Relaxed structures: Au

The outermost plane of Au on both faces of a (111) film of Au was replaced by Fe, Pd or Pt. The film has 3 atoms in its cell. They relaxed, at the in-plane lattice that an earlier step gave it.

A (111) film of Au, about 7 Å thick, relaxed in PBEsol (Quantum ESPRESSO):
3
Lattice="2.9022 0 0 -1.4511 2.5134 0 0 0 17.7112" pbc="T T F"
Au 1.451 0.838 6.519
Au 0 1.676 8.856
Au 0 0 11.192

A (111) film of Au, about 7 Å thick, with Fe for the outermost Au, spin-polarized, relaxed in PBEsol (Quantum ESPRESSO):
3
Lattice="2.9022 0 0 -1.4511 2.5134 0 0 0 17.7359" pbc="T T F"
Fe 1.451 0.838 6.762
Au 0 1.676 8.868
Fe 0 0 10.974

A (111) film of Au, about 7 Å thick, with Pd for the outermost Au, relaxed in PBEsol (Quantum ESPRESSO):
3
Lattice="2.9022 0 0 -1.4511 2.5134 0 0 0 17.7359" pbc="T T F"
Pd 1.451 0.838 6.649
Au 0 1.676 8.868
Pd 0 0 11.087

A (111) film of Au, about 7 Å thick, with Pt for the outermost Au, relaxed in PBEsol (Quantum ESPRESSO):
3
Lattice="2.9022 0 0 -1.4511 2.5134 0 0 0 17.7359" pbc="T T F"
Pt 1.451 0.838 6.621
Au 0 1.676 8.868
Pt 0 0 11.114
